Relaxed structures: HfMoW2Si4

In HfMoW2Si4, every W atom was replaced by Co, Zr or Ta. Each began in the structure of HfMoW2Si4, and the atoms and the lattice relaxed within its symmetry.

HfMoW2Si4 (Pmmm), unstable to distortion according to a learned potential, relaxed in HSE06:
{"group": "Pmmm", "cell": {"a": 3.315, "b": 4.625, "c": 7.799}, "sites": [["Hf", "1d", 0.5, 0, 0.5], ["Mo", "1b", 0.5, 0, 0], ["Si", "2q", 0, 0, 0.2371], ["Si", "2t", 0.5, 0.5, 0.2456], ["W", "1e", 0, 0.5, 0], ["W", "1g", 0, 0.5, 0.5]]}

HfMoCo2Si4 (started in Pmmm), unstable to distortion according to a learned potential, relaxed in PBEsol:
{"group": "P4/mmm", "cell": {"a": 3.971, "c": 6.607}, "sites": [["Co", "1a", 0, 0, 0], ["Co", "1b", 0, 0, 0.5], ["Hf", "1d", 0.5, 0.5, 0.5], ["Mo", "1c", 0.5, 0.5, 0], ["Si", "4i", 0, 0.5, 0.2265]]}

HfMoCo2Si4 (Pmmm), unstable to distortion according to a learned potential, relaxed in HSE06:
{"group": "Pmmm", "cell": {"a": 3.953, "b": 3.957, "c": 6.703}, "sites": [["Co", "1e", 0, 0.5, 0], ["Co", "1g", 0, 0.5, 0.5], ["Hf", "1d", 0.5, 0, 0.5], ["Mo", "1b", 0.5, 0, 0], ["Si", "2q", 0, 0, 0.2217], ["Si", "2t", 0.5, 0.5, 0.2216]]}

HfMoZr2Si4 (Pmmm), unstable to distortion according to a learned potential, relaxed in r2SCAN:
{"group": "Pmmm", "cell": {"a": 3.748, "b": 4.741, "c": 7.619}, "sites": [["Hf", "1d", 0.5, 0, 0.5], ["Mo", "1b", 0.5, 0, 0], ["Si", "2q", 0, 0, 0.2421], ["Si", "2t", 0.5, 0.5, 0.2471], ["Zr", "1e", 0, 0.5, 0], ["Zr", "1g", 0, 0.5, 0.5]]}

HfMoZr2Si4 (Pmmm), unstable to distortion according to a learned potential, relaxed in PBEsol:
{"group": "Pmmm", "cell": {"a": 3.732, "b": 4.648, "c": 7.604}, "sites": [["Hf", "1d", 0.5, 0, 0.5], ["Mo", "1b", 0.5, 0, 0], ["Si", "2q", 0, 0, 0.2418], ["Si", "2t", 0.5, 0.5, 0.2467], ["Zr", "1e", 0, 0.5, 0], ["Zr", "1g", 0, 0.5, 0.5]]}

HfMoZr2Si4 (Pmmm), unstable to distortion according to a learned potential, relaxed in HSE06:
{"group": "Pmmm", "cell": {"a": 3.719, "b": 4.756, "c": 7.613}, "sites": [["Hf", "1d", 0.5, 0, 0.5], ["Mo", "1b", 0.5, 0, 0], ["Si", "2q", 0, 0, 0.2417], ["Si", "2t", 0.5, 0.5, 0.2466], ["Zr", "1e", 0, 0.5, 0], ["Zr", "1g", 0, 0.5, 0.5]]}

HfMoTa2Si4 (Pmmm), unstable to distortion according to a learned potential, relaxed in PBEsol:
{"group": "Pmmm", "cell": {"a": 3.535, "b": 4.655, "c": 7.522}, "sites": [["Hf", "1d", 0.5, 0, 0.5], ["Mo", "1b", 0.5, 0, 0], ["Si", "2q", 0, 0, 0.2413], ["Si", "2t", 0.5, 0.5, 0.2471], ["Ta", "1e", 0, 0.5, 0], ["Ta", "1g", 0, 0.5, 0.5]]}

HfMoTa2Si4 (Pmmm), unstable to distortion according to a learned potential, relaxed in HSE06:
{"group": "Pmmm", "cell": {"a": 3.532, "b": 4.733, "c": 7.51}, "sites": [["Hf", "1d", 0.5, 0, 0.5], ["Mo", "1b", 0.5, 0, 0], ["Si", "2q", 0, 0, 0.2402], ["Si", "2t", 0.5, 0.5, 0.247], ["Ta", "1e", 0, 0.5, 0], ["Ta", "1g", 0, 0.5, 0.5]]}

HfMoZr2Si4 (Pmmm), held on the lattice of HfMoW2Si4, relaxed in r2SCAN:
{"group": "Pmmm", "cell": {"a": 3.342, "b": 4.601, "c": 7.792}, "sites": [["Hf", "1d", 0.5, 0, 0.5], ["Mo", "1b", 0.5, 0, 0], ["Si", "2q", 0, 0, 0.241], ["Si", "2t", 0.5, 0.5, 0.2494], ["Zr", "1e", 0, 0.5, 0], ["Zr", "1g", 0, 0.5, 0.5]]}

HfMoZr2Si4 (Pmmm), held on the lattice of HfMoW2Si4, relaxed in PBEsol:
{"group": "Pmmm", "cell": {"a": 3.301, "b": 4.592, "c": 7.83}, "sites": [["Hf", "1d", 0.5, 0, 0.5], ["Mo", "1b", 0.5, 0, 0], ["Si", "2q", 0, 0, 0.2405], ["Si", "2t", 0.5, 0.5, 0.2496], ["Zr", "1e", 0, 0.5, 0], ["Zr", "1g", 0, 0.5, 0.5]]}

HfMoZr2Si4 (Pmmm), held on the lattice of HfMoW2Si4, relaxed in HSE06:
{"group": "Pmmm", "cell": {"a": 3.316, "b": 4.624, "c": 7.797}, "sites": [["Hf", "1d", 0.5, 0, 0.5], ["Mo", "1b", 0.5, 0, 0], ["Si", "2q", 0, 0, 0.2403], ["Si", "2t", 0.5, 0.5, 0.2497], ["Zr", "1e", 0, 0.5, 0], ["Zr", "1g", 0, 0.5, 0.5]]}
